Relaxed structures: MgO

Films of MgO with (10-10) faces were cut to different thicknesses. Each has the bulk's composition, and bare surfaces. The in-plane lattice was held at the bulk's, and all atoms relaxed.

The (10-10) surface of MgO (P63mc), 5.7 Å film, relaxed in PBE (VASP):
8
Lattice="3.312 0 0 0 5.1121 0 0 0 16.8243" pbc="T T F"
O 1.656 3.115 6.577
Mg 1.656 4.994 6.774
Mg 0 2.534 7.353
O 0 0.556 7.47
O 0 3.112 9.355
Mg 0 5.09 9.472
Mg 1.656 2.438 10.051
O 1.656 0.559 10.248

The (10-10) surface of MgO (P63mc), 8.6 Å film, relaxed in PBE (VASP):
12
Lattice="3.312 0 0 0 5.1121 0 0 0 19.6926" pbc="T T F"
O 1.656 3.105 6.577
Mg 1.656 4.988 6.737
Mg 0 2.54 7.4
O 0 0.543 7.471
O 0 3.091 9.368
Mg 0 5.087 9.42
O 1.656 0.535 10.325
Mg 1.656 2.531 10.272
O 1.656 3.099 12.221
Mg 1.656 5.096 12.293
Mg 0 2.432 12.956
O 0 0.549 13.116

The (10-10) surface of MgO (P63mc), 11.5 Å film, relaxed in PBE (VASP):
16
Lattice="3.312 0 0 0 5.1121 0 0 0 22.5608" pbc="T T F"
O 1.656 3.102 6.576
Mg 1.656 4.986 6.728
Mg 0 2.539 7.406
O 0 0.54 7.467
O 0 3.086 9.371
Mg 0 5.08 9.409
O 1.656 0.53 10.331
Mg 1.656 2.536 10.306
O 1.656 3.086 12.23
Mg 1.656 5.092 12.255
O 0 0.53 13.19
Mg 0 2.524 13.152
O 0 3.096 15.094
Mg 0 5.095 15.155
Mg 1.656 2.43 15.833
O 1.656 0.546 15.985
